Relaxed structures: Mo3S3Se2Te

In Mo3S3Se2Te, every Mo atom was replaced by Hf or Re. Each began in the structure of Mo3S3Se2Te, and the atoms and the lattice relaxed within its symmetry.

Mo3S3Se2Te (Cm), relaxed in rev-vdW-DF2 (VASP):
{"group": "Cm", "cell": {"a": 16.931, "b": 3.277, "c": 6.772, "beta": 106.27}, "sites": [["Mo", "2a", 0.0036, 0, 0.0106], ["Mo", "2a", 0.1647, 0.5, 0.0046], ["Mo", "2a", 0.3339, 0, 0.0052], ["S", "2a", 0.084, 0, 0.7695], ["S", "2a", 0.1398, 0, 0.2444], ["S", "2a", 0.3027, 0.5, 0.2337], ["Se", "2a", 0.4193, 0, 0.7502], ["Se", "2a", 0.4748, 0, 0.2697], ["Te", "2a", 0.2432, 0.5, 0.7062]]}

Hf3S3Se2Te (Cm), relaxed in r2SCAN+D3(BJ) (VASP):
{"group": "Cm", "cell": {"a": 18.743, "b": 3.619, "c": 6.896, "beta": 108.54}, "sites": [["Hf", "2a", 0.0035, 0, 0.0099], ["Hf", "2a", 0.1625, 0.5, 0.9924], ["Hf", "2a", 0.3364, 0, 0.0243], ["S", "2a", 0.0815, 0, 0.7632], ["S", "2a", 0.1399, 0, 0.2345], ["S", "2a", 0.3008, 0.5, 0.2296], ["Se", "2a", 0.4192, 0, 0.7596], ["Se", "2a", 0.4765, 0, 0.2695], ["Te", "2a", 0.2456, 0.5, 0.711]]}

Hf3S3Se2Te (Cm), relaxed in rev-vdW-DF2 (VASP):
{"group": "Cm", "cell": {"a": 18.818, "b": 3.562, "c": 6.884, "beta": 108.36}, "sites": [["Hf", "2a", 0.0033, 0, 0.0031], ["Hf", "2a", 0.163, 0.5, 0.9955], ["Hf", "2a", 0.3389, 0, 0.0315], ["S", "2a", 0.0814, 0, 0.7593], ["S", "2a", 0.1394, 0, 0.2375], ["S", "2a", 0.3007, 0.5, 0.2359], ["Se", "2a", 0.4173, 0, 0.753], ["Se", "2a", 0.4771, 0, 0.2733], ["Te", "2a", 0.2448, 0.5, 0.7048]]}

Re3S3Se2Te (Cm), unstable to distortion according to a learned potential, relaxed in rev-vdW-DF2 (VASP):
{"group": "Cm", "cell": {"a": 17.392, "b": 3.207, "c": 6.671, "beta": 105.25}, "sites": [["Re", "2a", 0.0091, 0, 0.0086], ["Re", "2a", 0.1475, 0.5, 0.0039], ["Re", "2a", 0.35, 0, 0.0131], ["S", "2a", 0.0828, 0, 0.7492], ["S", "2a", 0.1375, 0, 0.2609], ["S", "2a", 0.2906, 0.5, 0.2009], ["Se", "2a", 0.4241, 0, 0.7429], ["Se", "2a", 0.4792, 0, 0.2774], ["Te", "2a", 0.2453, 0.5, 0.7371]]}

Hf3S3Se2Te (Cm), held on the lattice of Mo3S3Se2Te, relaxed in r2SCAN+D3(BJ) (VASP):
{"group": "Cm", "cell": {"a": 16.939, "b": 3.276, "c": 6.773, "beta": 106.23}, "sites": [["Hf", "2a", 0.162, 0.5, 0.9688], ["Hf", "2a", 0.335, 0, 0.007], ["Hf", "2a", 0.4977, 0.5, 0.9919], ["S", "2a", 0.1975, 0, 0.7463], ["S", "2a", 0.359, 0.5, 0.7551], ["S", "2a", 0.4196, 0.5, 0.2511], ["Se", "2a", 0.0223, 0.5, 0.711], ["Se", "2a", 0.0837, 0.5, 0.2577], ["Te", "2a", 0.2571, 0, 0.3169]]}

Hf3S3Se2Te (Cm), held on the lattice of Mo3S3Se2Te, relaxed in rev-vdW-DF2 (VASP):
{"group": "Cm", "cell": {"a": 16.932, "b": 3.277, "c": 6.772, "beta": 106.26}, "sites": [["Hf", "2a", 0.0016, 0, 0.0065], ["Hf", "2a", 0.1654, 0.5, 0.9978], ["Hf", "2a", 0.3378, 0, 0.0315], ["S", "2a", 0.0814, 0, 0.7463], ["S", "2a", 0.1409, 0, 0.2497], ["S", "2a", 0.3037, 0.5, 0.2596], ["Se", "2a", 0.4146, 0, 0.7329], ["Se", "2a", 0.4785, 0, 0.2927], ["Te", "2a", 0.2421, 0.5, 0.6769]]}
